Relaxed structures: SnSiO4

Films of SnSiO4 with (100) faces were cut to different thicknesses. Each has the bulk's composition, and bare surfaces. Indices refer to the conventional cell of the ordered crystal (C2). The in-plane lattice was held at the bulk's, and all atoms relaxed.

The (100) surface of SnSiO4 (C2), 10.0 Å film, relaxed in PBE (VASP):
24
Lattice="9.2402 0 0 0 5.0808 0 0 0 22.4736" pbc="T T F"
O 7.118 3.708 6.641
Sn 1.772 3.88 7.836
O 2.194 0.755 7.966
Si 7.666 3.689 8.133
O 0.025 3.168 8.296
O 7.654 0.096 8.843
O 3.194 3.287 9.075
O 6.906 2.652 9.165
Sn 3.344 1.344 9.5
O 5.162 0.677 9.571
Si 6.734 1.124 9.695
O 2.454 1.023 11.211
O 7.222 1.023 11.263
Si 2.942 1.124 12.779
O 4.515 0.677 12.903
Sn 6.333 1.344 12.974
O 2.77 2.652 13.308
O 6.482 3.287 13.398
O 2.023 0.096 13.631
O 0.411 3.168 14.178
Si 2.01 3.689 14.341
O 7.483 0.755 14.507
Sn 7.905 3.88 14.637
O 2.559 3.708 15.833
